Computed properties of CsRbZrF6 (P3m1)

CsRbZrF6 was derived from CsRbTiF6 (P3m1; itself made from Cs2SnF6 by substitution) by replacing Ti by Zr.

The geometry is from PBEsol (Quantum ESPRESSO, 60 Ry cutoff) under symmetry constraints. Single-point runs followed with the hybrid PBE0 (VASP) and LAK (VASP). Values from the machine-learned potential PET-MAD-S 1.6 follow a separate relaxation.

Computing times, on virtual CPUs of a shared server
Method | k-points | One run
PBEsol (Quantum ESPRESSO) | 5×5×5 | 3.1 min on 2 CPUs
LAK (VASP) | 5×5×5 | not given
PBE0 (VASP) | 3×3×3 | not given
PET-MAD-S 1.6 | n/a | under 1 s on 1 CPU
One run is the wall time to compute the 9-atom cell from scratch, at fixed geometry with those k-points, plus any analysis of its bands, orbitals and charges, which differs between methods.

Band gap (eV): PBEsol gives 7.03, PBE0 gives 10.03, LAK gives 7.69
Formation energy (eV/atom): PBEsol gives −3.429, PET-MAD-S 1.6 gives −3.709
Volume per atom (Å³): PBEsol gives 18.39, PET-MAD-S 1.6 gives 18.47
Bulk modulus (GPa): PET-MAD-S 1.6 gives 27
Harmonic-mean electron mass (m_e): PBEsol gives 3.215, LAK gives 2.886

In PBEsol the gap is nearly direct; the valence edge is mainly F p; the conduction edge is mainly Zr d.

At 0 K, PET-MAD-S 1.6 finds no imaginary vibration in a supercell of 72 atoms.

The crystal is trigonal, P3m1 (No. 156), with a = 6.245 Å, c = 4.901 Å. Its sites are F 3d (0.3122, 0.1561, 0.228), 3d (0.1546, 0.3093, 0.776); Zr 1a (0, 0, 0.004); Rb 1c (2/3, 1/3, 0.682); Cs 1b (1/3, 2/3, 0.302). Zr has 6 F at 2.01 to 2.02 Å.